Crystal record: Ta5NbB4 (P4/m)

Ta5NbB4 was built from Nb3B2 (P4/mbm) by replacing 83.3% of the Nb by Ta in an ordered pattern.

The geometry is from PBE (VASP, 520 eV cutoff) under symmetry constraints. Values from the machine-learned potential PET-OMat-S follow a separate relaxation.

Computing times, on virtual CPUs of a shared server
Method | k-points | One run
PBE (VASP) | 5×5×9 | 2.5 min on 1 CPU
PET-OMat-S | n/a | under 1 s on 1 CPU
One run is the wall time to compute the 10-atom cell from scratch, at fixed geometry with those k-points, plus any analysis of its bands, orbitals and charges, which differs between methods.

The density of states is a broadened average over interpolated bands, and can be 20% or more from the value at the Fermi level itself.

Property | Method and value
Formation energy (eV/atom) | PBE gives −0.669, PET-OMat-S gives −0.657
Volume per atom (Å³) | PBE gives 12.71, PET-OMat-S gives 12.75
Bulk modulus (GPa) | PET-OMat-S gives 257
Density of states within 0.4 eV of E_F (states/eV per atom) | PBE gives 0.29

It has no band gap in PBE, and the states at the Fermi level are mainly Ta d.

At 0 K, PET-OMat-S finds no imaginary vibration in a supercell of 20 atoms.

data_Ta5NbB4
_symmetry_space_group_name_H-M 'P4/m'
_symmetry_Int_Tables_number 83
_cell_length_a 6.21
_cell_length_b 6.21
_cell_length_c 3.297
_cell_angle_alpha 90
_cell_angle_beta 90
_cell_angle_gamma 90
loop_
_atom_site_label
_atom_site_fract_x
_atom_site_fract_y
_atom_site_fract_z
B1 0.1069 0.3918 0
Ta1 0 0 0
Nb1 0.5 0.5 0
Ta2 0.3231 0.1782 0.5